Ir3Ge4 (R-3m)

This crystal was built from Ir3Sn4 (R-3m) by replacing Sn by Ge.

The geometry is from r2SCAN (VASP, 500 eV cutoff) under symmetry constraints. Values from the machine-learned potential MACE-MPA-0 and optPBE-vdW (VASP) follow a separate relaxation.

Computing times, on virtual CPUs of a shared AMD EPYC server
Method | k-points | One run
r2SCAN (VASP) | 11×11×11 | 2.9 min on 8 CPUs
optPBE-vdW (VASP) | 11×11×11 | 3.4 min on 4 CPUs
MACE-MPA-0 | n/a | under 1 s on 1 CPU
One run is the wall time to compute the 7-atom cell from scratch, at fixed geometry with those k-points, plus any analysis of its bands, orbitals and charges, which differs between methods.

optPBE-vdW is a nonlocal van der Waals functional whose exchange was fitted to molecular dimers. The density of states is a broadened average over interpolated bands, and can be 20% or more from the value at the Fermi level itself.

The crystal is trigonal (R-3m). Its primitive cell in JSON:
{"lattice_angstrom": [[3.8566, 0.0, 0.0], [-1.9283, -3.3399, 0.0], [0.0, 2.2266, -9.0695]], "species": ["Ge", "Ge", "Ge", "Ge", "Ir", "Ir", "Ir"], "fractional": [[0.8039, 0.6079, 0.4118], [0.1961, 0.3921, 0.5882], [0.6218, 0.2435, 0.8653], [0.3782, 0.7565, 0.1347], [0.0, 0.0, 0.0], [0.8996, 0.7992, 0.6989], [0.1004, 0.2008, 0.3011]]}

Property | Method and value
Formation energy (eV/atom) | r2SCAN gives −0.255, MACE-MPA-0 gives −0.237, optPBE-vdW gives −0.195
Volume per atom (Å³) | r2SCAN gives 16.69, MACE-MPA-0 gives 16.96, optPBE-vdW gives 17.36
Bulk modulus (GPa) | MACE-MPA-0 gives 155
Density of states at E_F (states/eV per atom) | r2SCAN gives 0.33, optPBE-vdW gives 0.40

It has no band gap in r2SCAN, and the states at the Fermi level are mainly Ir d and Ge p.

At 0 K, MACE-MPA-0 finds it unstable, with imaginary vibration in a supercell of 28 atoms (down to 63i cm⁻¹).